Relaxed structures: Sr2Mg2ZnHg3Si4

The Hg and Zn atoms of Sr2Mg2ZnHg3Si4 were arranged in different patterns on the sites that they share. All patterns used one cell of 24 atoms with 8 of these sites, and the atoms and the lattice relaxed.

Sr2Mg2ZnHg3Si4 (P1), Cm order with 39% unlike pairs, relaxed in PBEsol:
24
Lattice="8.7564 0.0097 -0.0047 -4.3866 -7.5924 0.0013 2.1974 3.795 -7.6875" pbc="T T T"
Sr 4.382 0.024 -7.679
Sr 8.761 0.029 -7.681
Sr 2.2 3.771 -7.672
Sr 6.578 3.775 -7.675
Si 0.004 -2.539 -5.881
Si 4.382 -2.534 -5.883
Si 6.573 1.274 -5.85
Si 2.194 1.269 -5.848
Hg 2.193 -1.267 -5.264
Hg 6.572 -1.263 -5.266
Hg 4.383 2.532 -5.173
Hg 8.762 2.537 -5.175
Mg 2.184 -3.752 -3.851
Mg 6.563 -3.747 -3.854
Mg 0.002 -0.05 -3.863
Mg 4.38 -0.045 -3.866
Si -0.006 -4.944 -2.223
Si 4.372 -4.939 -2.225
Si 2.185 -1.359 -2.205
Si 6.563 -1.354 -2.207
Hg -2.194 -6.336 -2.093
Hg 2.184 -6.331 -2.095
Zn -0.003 -2.512 -2.067
Zn 4.375 -2.507 -2.069

Sr2Mg2ZnHg3Si4 (P1), Cm order with 39% unlike pairs, relaxed in r2SCAN:
24
Lattice="8.721 0.0095 -0.01 -4.3688 -7.6114 -0.0205 2.193 3.7798 -7.9694" pbc="T T T"
Sr 4.369 -0.01 -7.965
Sr 8.73 -0.005 -7.97
Sr 2.195 3.758 -7.959
Sr 6.555 3.763 -7.964
Si 0.01 -2.582 -6.056
Si 4.37 -2.577 -6.061
Si 2.192 1.248 -6.001
Si 6.553 1.252 -6.006
Hg 2.19 -1.295 -5.503
Hg 6.551 -1.29 -5.508
Hg 4.372 2.514 -5.361
Hg 8.732 2.518 -5.366
Mg 4.368 -0.077 -4.051
Mg 2.18 -3.759 -4.006
Mg 6.54 -3.754 -4.011
Mg 0.008 -0.082 -4.046
Hg -2.186 -6.349 -2.283
Hg 2.174 -6.344 -2.288
Si -0.008 -4.943 -2.26
Si 4.353 -4.938 -2.265
Si 2.172 -1.355 -2.253
Si 6.532 -1.351 -2.258
Zn -0.007 -2.52 -2.234
Zn 4.353 -2.516 -2.239

Sr2Mg2ZnHg3Si4 (Cm), Cm order with 50% unlike pairs, relaxed in PBEsol:
{"group": "Cm", "cell": {"a": 15.219, "b": 8.762, "c": 10.795, "beta": 134.79}, "sites": [["Hg", "2a", 0.1786, 0, 0.6799], ["Hg", "2a", 0.3001, 0, 0.2584], ["Hg", "4b", 0.0559, 0.2496, 0.2656], ["Hg", "4b", 0.4277, 0.2504, 0.6774], ["Mg", "2a", 0.2555, 0, 0.4999], ["Mg", "2a", 0.2568, 0.5, 0.5053], ["Mg", "4b", 0.0089, 0.252, 0.5058], ["Si", "2a", 0.0551, 0.5, 0.7536], ["Si", "2a", 0.057, 0, 0.7692], ["Si", "2a", 0.4776, 0.5, 0.2916], ["Si", "2a", 0.4942, 0, 0.3124], ["Si", "4b", 0.2367, 0.2608, 0.2886], ["Si", "4b", 0.2964, 0.2586, 0.7541], ["Sr", "2a", 0.0001, 0, 0.9926], ["Sr", "2a", 0.0018, 0.5, 0.989], ["Sr", "4b", 0.2535, 0.2546, 0.9953], ["Zn", "2a", 0.1745, 0.5, 0.6714], ["Zn", "2a", 0.3074, 0.5, 0.2703]]}

Sr2Mg2ZnHg3Si4 (Cm), Cm order with 50% unlike pairs, relaxed in r2SCAN:
{"group": "Cm", "cell": {"a": 15.132, "b": 8.784, "c": 10.945, "beta": 133.34}, "sites": [["Hg", "2a", 0.0033, 0.5, 0.6823], ["Hg", "2a", 0.467, 0.5, 0.2752], ["Hg", "4b", 0.2139, 0.2492, 0.2758], ["Hg", "4b", 0.2523, 0.2497, 0.6805], ["Mg", "2a", 0.2473, 0.5, 0.5057], ["Mg", "2a", 0.2478, 0, 0.5043], ["Mg", "4b", 0.4979, 0.2513, 0.5068], ["Si", "2a", 0.1949, 0, 0.7461], ["Si", "2a", 0.2093, 0.5, 0.7606], ["Si", "2a", 0.3086, 0, 0.2844], ["Si", "2a", 0.3123, 0.5, 0.304], ["Si", "4b", 0.0456, 0.2621, 0.2789], ["Si", "4b", 0.4563, 0.2595, 0.7486], ["Sr", "2a", 0.4875, 0, 0.9881], ["Sr", "2a", 0.4931, 0.5, 0.9945], ["Sr", "4b", 0.242, 0.2473, 0.9949], ["Zn", "2a", 0.4669, 0, 0.281], ["Zn", "2a", 0.4963, 0.5, 0.67]]}

Sr2Mg2ZnHg3Si4 (Pm), relaxed in PBEsol:
{"group": "Pm", "cell": {"a": 7.638, "b": 4.356, "c": 7.667, "beta": 90.37}, "sites": [["Hg", "1a", 0.8313, 0, 0.6732], ["Hg", "1b", 0.328, 0.5, 0.681], ["Hg", "1b", 0.6622, 0.5, 0.2764], ["Mg", "1a", 0.4919, 0, 0.5026], ["Mg", "1b", 0.0028, 0.5, 0.498], ["Si", "1a", 0.162, 0, 0.7669], ["Si", "1a", 0.8487, 0, 0.2874], ["Si", "1b", 0.3187, 0.5, 0.2865], ["Si", "1b", 0.662, 0.5, 0.7571], ["Sr", "1a", 0.4983, 0, 0.9968], ["Sr", "1b", 0.9939, 0.5, 0.9974], ["Zn", "1a", 0.167, 0, 0.2604]]}

Sr2Mg2ZnHg3Si4 (Pm), relaxed in r2SCAN:
{"group": "Pm", "cell": {"a": 7.597, "b": 4.368, "c": 7.973, "beta": 90.1}, "sites": [["Hg", "1a", 0.831, 0, 0.6741], ["Hg", "1b", 0.3296, 0.5, 0.6845], ["Hg", "1b", 0.6621, 0.5, 0.284], ["Mg", "1a", 0.4901, 0, 0.5053], ["Mg", "1b", 0.0039, 0.5, 0.4986], ["Si", "1a", 0.1632, 0, 0.7564], ["Si", "1a", 0.8462, 0, 0.2807], ["Si", "1b", 0.3173, 0.5, 0.2797], ["Si", "1b", 0.6637, 0.5, 0.7515], ["Sr", "1a", 0.4983, 0, 0.9977], ["Sr", "1b", 0.9955, 0.5, 0.9957], ["Zn", "1a", 0.1656, 0, 0.2752]]}
